Relaxed structures: Sn3Ge5

In Sn3Ge5, every Sn atom was replaced by Si or Pb. Each began in the structure of Sn3Ge5, and the atoms and the lattice relaxed within its symmetry.

Si3Ge5 (P3m1), relaxed in PBEsol (VASP):
{"group": "P3m1", "cell": {"a": 3.931, "c": 12.908}, "sites": [["Ge", "1a", 0, 0, 0.4086], ["Ge", "1a", 0, 0, 0.5981], ["Ge", "1a", 0, 0, 0.9052], ["Ge", "1c", "2/3", "1/3", 0.1517], ["Ge", "1c", "2/3", "1/3", 0.3428], ["Si", "1a", 0, 0, 0.0907], ["Si", "1b", "1/3", "2/3", 0.6597], ["Si", "1b", "1/3", "2/3", 0.8432]]}

Pb3Ge5 (P3m1), relaxed in PBEsol (VASP):
{"group": "P3m1", "cell": {"a": 4.344, "c": 14.303}, "sites": [["Ge", "1a", 0, 0, 0.3979], ["Ge", "1a", 0, 0, 0.5691], ["Ge", "1a", 0, 0, 0.9164], ["Ge", "1c", "2/3", "1/3", 0.1758], ["Ge", "1c", "2/3", "1/3", 0.3499], ["Pb", "1a", 0, 0, 0.1057], ["Pb", "1b", "1/3", "2/3", 0.638], ["Pb", "1b", "1/3", "2/3", 0.8472]]}

Pb3Ge5 (P3m1), held on the lattice of Sn3Ge5, relaxed in PBEsol (VASP):
{"group": "P3m1", "cell": {"a": 4.24, "c": 13.921}, "sites": [["Ge", "1a", 0, 0, 0.397], ["Ge", "1a", 0, 0, 0.5695], ["Ge", "1a", 0, 0, 0.9162], ["Ge", "1c", "2/3", "1/3", 0.1759], ["Ge", "1c", "2/3", "1/3", 0.3508], ["Pb", "1a", 0, 0, 0.1055], ["Pb", "1b", "1/3", "2/3", 0.6386], ["Pb", "1b", "1/3", "2/3", 0.8464]]}
